Relaxed structures: ReOF4

In ReOF4, every Re atom was replaced by Mo, Tc or W. Each began in the structure of ReOF4, and the atoms and the lattice relaxed within its symmetry.

ReOF4 (C2/c), spin-polarized, relaxed in r2SCAN+rVV10 (our DFT code):
{"group": "C2/c", "cell": {"a": 18.225, "b": 5.49, "c": 14.285, "beta": 113.65}, "sites": [["F", "8f", 0.0013, 0.3573, 0.1082], ["F", "8f", 0.0373, 0.1429, 0.8972], ["F", "8f", 0.0792, 0.3838, 0.7709], ["F", "8f", 0.0794, 0.1177, 0.2742], ["F", "8f", 0.1302, 0.1357, 0.1232], ["F", "8f", 0.1722, 0.3687, 0.9669], ["F", "8f", 0.2049, 0.3625, 0.2939], ["F", "8f", 0.2095, 0.1377, 0.8339], ["O", "8f", 0.1306, 0.3697, 0.6147], ["O", "8f", 0.1775, 0.1258, 0.4787], ["Re", "8f", 0.11, 0.416, 0.1807], ["Re", "8f", 0.1359, 0.0853, 0.892]]}

ReOF4 (C2/c), spin-polarized, relaxed in rVV10 (our DFT code):
{"group": "C2/c", "cell": {"a": 18.573, "b": 5.557, "c": 14.515, "beta": 113.75}, "sites": [["F", "8f", 0.0015, 0.3591, 0.1066], ["F", "8f", 0.0378, 0.1403, 0.8976], ["F", "8f", 0.0791, 0.3804, 0.7691], ["F", "8f", 0.0797, 0.1216, 0.2749], ["F", "8f", 0.13, 0.1348, 0.1227], ["F", "8f", 0.1719, 0.3696, 0.9664], ["F", "8f", 0.2053, 0.3666, 0.2923], ["F", "8f", 0.21, 0.1339, 0.8349], ["O", "8f", 0.1303, 0.3691, 0.6131], ["O", "8f", 0.1779, 0.1262, 0.4793], ["Re", "8f", 0.11, 0.4169, 0.1796], ["Re", "8f", 0.1361, 0.0841, 0.8921]]}

ReOF4 (C2/c), spin-polarized, relaxed in BEEF-vdW (VASP):
{"group": "C2/c", "cell": {"a": 19.333, "b": 5.699, "c": 15.022, "beta": 114.17}, "sites": [["F", "8f", 0.0054, 0.3577, 0.6103], ["F", "8f", 0.0413, 0.1407, 0.394], ["F", "8f", 0.0813, 0.386, 0.2658], ["F", "8f", 0.0829, 0.1168, 0.7787], ["F", "8f", 0.1288, 0.1402, 0.6258], ["F", "8f", 0.17, 0.365, 0.4613], ["F", "8f", 0.2033, 0.3731, 0.7874], ["F", "8f", 0.2089, 0.1283, 0.3386], ["O", "8f", 0.128, 0.3731, 0.1116], ["O", "8f", 0.1769, 0.1207, 0.9793], ["Re", "8f", 0.1101, 0.4209, 0.6788], ["Re", "8f", 0.1368, 0.0807, 0.3922]]}

MoOF4 (C2/c), relaxed in r2SCAN+rVV10 (our DFT code):
{"group": "C2/c", "cell": {"a": 18.188, "b": 5.568, "c": 14.421, "beta": 113.67}, "sites": [["F", "8f", 0.0005, 0.3828, 0.3889], ["F", "8f", 0.036, 0.1163, 0.8951], ["F", "8f", 0.0799, 0.376, 0.7696], ["F", "8f", 0.0814, 0.1255, 0.2767], ["F", "8f", 0.1282, 0.151, 0.1214], ["F", "8f", 0.1716, 0.357, 0.9655], ["F", "8f", 0.2046, 0.3894, 0.2907], ["F", "8f", 0.21, 0.1136, 0.8358], ["Mo", "8f", 0.1087, 0.4217, 0.1801], ["Mo", "8f", 0.1354, 0.0806, 0.8919], ["O", "8f", 0.1283, 0.3653, 0.6141], ["O", "8f", 0.1775, 0.1262, 0.4786]]}

MoOF4 (C2/c), relaxed in rVV10 (our DFT code):
{"group": "C2/c", "cell": {"a": 18.544, "b": 5.63, "c": 14.657, "beta": 113.89}, "sites": [["F", "8f", 0.0007, 0.3841, 0.3905], ["F", "8f", 0.0369, 0.1146, 0.8956], ["F", "8f", 0.0801, 0.3727, 0.7677], ["F", "8f", 0.0819, 0.1292, 0.2776], ["F", "8f", 0.1269, 0.1514, 0.1204], ["F", "8f", 0.1712, 0.3567, 0.9647], ["F", "8f", 0.2047, 0.3929, 0.2876], ["F", "8f", 0.2106, 0.11, 0.8377], ["Mo", "8f", 0.1081, 0.4244, 0.1784], ["Mo", "8f", 0.1357, 0.0779, 0.8922], ["O", "8f", 0.127, 0.364, 0.6114], ["O", "8f", 0.1778, 0.1273, 0.4797]]}

MoOF4 (C2/c), relaxed in BEEF-vdW (VASP):
{"group": "C2/c", "cell": {"a": 19.225, "b": 5.767, "c": 15.176, "beta": 114.18}, "sites": [["F", "8f", 0.0034, 0.3814, 0.1125], ["F", "8f", 0.0402, 0.1158, 0.893], ["F", "8f", 0.0827, 0.3754, 0.7639], ["F", "8f", 0.0855, 0.1276, 0.2824], ["F", "8f", 0.1259, 0.157, 0.1238], ["F", "8f", 0.1688, 0.3505, 0.9599], ["F", "8f", 0.2032, 0.398, 0.2814], ["F", "8f", 0.2103, 0.1058, 0.8432], ["Mo", "8f", 0.1083, 0.4289, 0.1776], ["Mo", "8f", 0.1362, 0.0733, 0.8924], ["O", "8f", 0.1247, 0.3701, 0.6103], ["O", "8f", 0.176, 0.1212, 0.4789]]}

TcOF4 (C2/c), relaxed in r2SCAN+rVV10 (our DFT code):
{"group": "C2/c", "cell": {"a": 18.042, "b": 5.467, "c": 14.138, "beta": 114.07}, "sites": [["F", "8f", 0.0013, 0.3488, 0.6052], ["F", "8f", 0.0392, 0.1524, 0.4002], ["F", "8f", 0.0788, 0.3999, 0.2713], ["F", "8f", 0.079, 0.1046, 0.7749], ["F", "8f", 0.1322, 0.127, 0.6256], ["F", "8f", 0.1752, 0.3737, 0.4698], ["F", "8f", 0.206, 0.3563, 0.7958], ["F", "8f", 0.2097, 0.142, 0.334], ["O", "8f", 0.131, 0.3792, 0.1163], ["O", "8f", 0.1778, 0.1226, 0.9801], ["Tc", "8f", 0.1103, 0.4081, 0.6812], ["Tc", "8f", 0.1377, 0.0894, 0.3948]]}

TcOF4 (C2/c), relaxed in rVV10 (our DFT code):
{"group": "C2/c", "cell": {"a": 18.411, "b": 5.53, "c": 14.369, "beta": 114.12}, "sites": [["F", "8f", 0.0018, 0.35, 0.1034], ["F", "8f", 0.0395, 0.1506, 0.9005], ["F", "8f", 0.0785, 0.3957, 0.7689], ["F", "8f", 0.0789, 0.1088, 0.2756], ["F", "8f", 0.132, 0.1246, 0.1255], ["F", "8f", 0.1745, 0.3754, 0.9686], ["F", "8f", 0.2061, 0.3601, 0.2944], ["F", "8f", 0.2099, 0.1382, 0.835], ["O", "8f", 0.1311, 0.38, 0.6145], ["O", "8f", 0.178, 0.1219, 0.4807], ["Tc", "8f", 0.1103, 0.4085, 0.18], ["Tc", "8f", 0.1374, 0.0886, 0.8945]]}

TcOF4 (C2/c), relaxed in BEEF-vdW (VASP):
{"group": "C2/c", "cell": {"a": 19.081, "b": 5.726, "c": 15.005, "beta": 114.46}, "sites": [["F", "8f", 0.0063, 0.3483, 0.6052], ["F", "8f", 0.0424, 0.1485, 0.3975], ["F", "8f", 0.0793, 0.4103, 0.2619], ["F", "8f", 0.0817, 0.0979, 0.7816], ["F", "8f", 0.131, 0.1344, 0.6288], ["F", "8f", 0.1707, 0.3656, 0.4617], ["F", "8f", 0.2031, 0.3681, 0.7865], ["F", "8f", 0.2081, 0.1312, 0.3414], ["O", "8f", 0.1295, 0.3849, 0.1133], ["O", "8f", 0.1763, 0.1156, 0.9805], ["Tc", "8f", 0.1106, 0.4152, 0.6767], ["Tc", "8f", 0.1376, 0.0808, 0.3966]]}

WOF4 (C2/c), relaxed in r2SCAN+rVV10 (our DFT code):
{"group": "C2/c", "cell": {"a": 18.295, "b": 5.58, "c": 14.592, "beta": 114.01}, "sites": [["F", "8f", 0.002, 0.3869, 0.3856], ["F", "8f", 0.0355, 0.1113, 0.8919], ["F", "8f", 0.0808, 0.3716, 0.7705], ["F", "8f", 0.0824, 0.1301, 0.2766], ["F", "8f", 0.1258, 0.1569, 0.12], ["F", "8f", 0.1714, 0.3524, 0.9656], ["F", "8f", 0.2046, 0.3945, 0.2888], ["F", "8f", 0.2108, 0.1095, 0.8373], ["O", "8f", 0.1253, 0.3586, 0.6129], ["O", "8f", 0.1775, 0.1313, 0.4791], ["W", "8f", 0.1076, 0.4252, 0.1802], ["W", "8f", 0.1358, 0.0775, 0.8915]]}

WOF4 (C2/c), relaxed in rVV10 (our DFT code):
{"group": "C2/c", "cell": {"a": 18.655, "b": 5.648, "c": 14.826, "beta": 114.14}, "sites": [["F", "8f", 0.0022, 0.3911, 0.3869], ["F", "8f", 0.0365, 0.106, 0.8925], ["F", "8f", 0.081, 0.3653, 0.7689], ["F", "8f", 0.0832, 0.1371, 0.2776], ["F", "8f", 0.1246, 0.1601, 0.1188], ["F", "8f", 0.1711, 0.3498, 0.9649], ["F", "8f", 0.2048, 0.4014, 0.2856], ["F", "8f", 0.2116, 0.1034, 0.8388], ["O", "8f", 0.1239, 0.3545, 0.6101], ["O", "8f", 0.1782, 0.1347, 0.4802], ["W", "8f", 0.107, 0.4305, 0.1785], ["W", "8f", 0.1362, 0.0724, 0.8918]]}

WOF4 (C2/c), relaxed in BEEF-vdW (VASP):
{"group": "C2/c", "cell": {"a": 19.424, "b": 5.766, "c": 15.307, "beta": 114.59}, "sites": [["F", "8f", 0.0011, 0.3914, 0.1176], ["F", "8f", 0.0401, 0.1045, 0.8883], ["F", "8f", 0.0848, 0.3626, 0.7661], ["F", "8f", 0.088, 0.1406, 0.2815], ["F", "8f", 0.1216, 0.1647, 0.1202], ["F", "8f", 0.1688, 0.3446, 0.9602], ["F", "8f", 0.2033, 0.4079, 0.2783], ["F", "8f", 0.2119, 0.0982, 0.844], ["O", "8f", 0.1196, 0.3597, 0.6071], ["O", "8f", 0.177, 0.129, 0.4798], ["W", "8f", 0.1065, 0.4348, 0.1775], ["W", "8f", 0.1371, 0.0681, 0.8912]]}

WOF4 (C2/c), held on the lattice of ReOF4, relaxed in r2SCAN+rVV10 (our DFT code):
{"group": "C2/c", "cell": {"a": 18.209, "b": 5.49, "c": 14.293, "beta": 113.58}, "sites": [["F", "8f", 0.002, 0.3813, 0.3905], ["F", "8f", 0.0361, 0.1168, 0.897], ["F", "8f", 0.0789, 0.3782, 0.7706], ["F", "8f", 0.0803, 0.1238, 0.275], ["F", "8f", 0.1273, 0.147, 0.1179], ["F", "8f", 0.1726, 0.3614, 0.9679], ["F", "8f", 0.204, 0.3871, 0.2899], ["F", "8f", 0.2092, 0.1165, 0.8339], ["O", "8f", 0.1268, 0.3597, 0.6118], ["O", "8f", 0.1785, 0.1311, 0.4798], ["W", "8f", 0.1076, 0.4188, 0.1786], ["W", "8f", 0.1356, 0.0834, 0.8925]]}

WOF4 (C2/c), held on the lattice of ReOF4, relaxed in rVV10 (our DFT code):
{"group": "C2/c", "cell": {"a": 18.574, "b": 5.557, "c": 14.515, "beta": 113.74}, "sites": [["F", "8f", 0.0021, 0.3825, 0.3922], ["F", "8f", 0.0372, 0.1145, 0.8978], ["F", "8f", 0.0788, 0.3742, 0.7686], ["F", "8f", 0.0806, 0.1283, 0.276], ["F", "8f", 0.1263, 0.1474, 0.117], ["F", "8f", 0.1724, 0.3612, 0.9673], ["F", "8f", 0.2039, 0.3918, 0.2872], ["F", "8f", 0.2096, 0.1126, 0.8351], ["O", "8f", 0.1253, 0.3581, 0.6091], ["O", "8f", 0.1791, 0.1321, 0.481], ["W", "8f", 0.1069, 0.4215, 0.177], ["W", "8f", 0.1359, 0.0808, 0.8928]]}

WOF4 (C2/c), held on the lattice of ReOF4, relaxed in BEEF-vdW (VASP):
{"group": "C2/c", "cell": {"a": 19.33, "b": 5.702, "c": 15.022, "beta": 114.2}, "sites": [["F", "8f", 0.0011, 0.3895, 0.1143], ["F", "8f", 0.0406, 0.1057, 0.8933], ["F", "8f", 0.0827, 0.3624, 0.7663], ["F", "8f", 0.086, 0.1406, 0.2811], ["F", "8f", 0.1233, 0.1595, 0.1202], ["F", "8f", 0.1697, 0.35, 0.962], ["F", "8f", 0.2028, 0.4069, 0.2811], ["F", "8f", 0.2103, 0.0996, 0.8408], ["O", "8f", 0.1212, 0.3595, 0.6069], ["O", "8f", 0.1783, 0.1287, 0.4815], ["W", "8f", 0.1066, 0.4322, 0.1775], ["W", "8f", 0.1369, 0.0708, 0.8922]]}
